Relaxed structures: YCrO4

Biaxial strain was applied to YCrO4 in the (001) plane. Positive strain is tensile. Indices refer to the conventional cell of the ordered crystal (I41/a). The atoms and the rest of the lattice relaxed, so that the only stress is the imposed one.

YCrO4 (I41/a), -2% biaxial strain in the (001) plane, spin-polarized, relaxed in PBE (Quantum ESPRESSO):
{"group": "I4_1/a", "origin": 2, "cell": {"a": 4.939, "c": 11.575}, "sites": [["Cr", "4a", 0, 0.25, 0.125], ["O", "16f", 0.1436, 0.0088, 0.7977], ["Y", "4b", 0, 0.25, 0.625]]}

YCrO4 (I41/a), -1% biaxial strain in the (001) plane, spin-polarized, relaxed in PBE (Quantum ESPRESSO):
{"group": "I4_1/a", "origin": 2, "cell": {"a": 4.989, "c": 11.456}, "sites": [["Cr", "4a", 0, 0.25, 0.125], ["O", "16f", 0.143, 0.008, 0.7977], ["Y", "4b", 0, 0.25, 0.625]]}

YCrO4 (I41/a), +1% biaxial strain in the (001) plane, spin-polarized, relaxed in PBE (Quantum ESPRESSO):
{"group": "I4_1/a", "origin": 2, "cell": {"a": 5.09, "c": 11.234}, "sites": [["Cr", "4a", 0, 0.25, 0.125], ["O", "16f", 0.1409, 0.0063, 0.7974], ["Y", "4b", 0, 0.25, 0.625]]}

YCrO4 (I41/a), +2% biaxial strain in the (001) plane, spin-polarized, relaxed in PBE (Quantum ESPRESSO):
{"group": "I4_1/a", "origin": 2, "cell": {"a": 5.14, "c": 11.129}, "sites": [["Cr", "4a", 0, 0.25, 0.125], ["O", "16f", 0.1393, 0.0054, 0.7971], ["Y", "4b", 0, 0.25, 0.625]]}

YCrO4 (I41/a), +2% biaxial strain in the (001) plane, other dimensions held, spin-polarized, relaxed in PBE (Quantum ESPRESSO):
{"group": "I4_1/a", "origin": 2, "cell": {"a": 5.14, "c": 11.342}, "sites": [["Cr", "4a", 0, 0.25, 0.125], ["O", "16f", 0.1392, 0.0058, 0.7983], ["Y", "4b", 0, 0.25, 0.625]]}
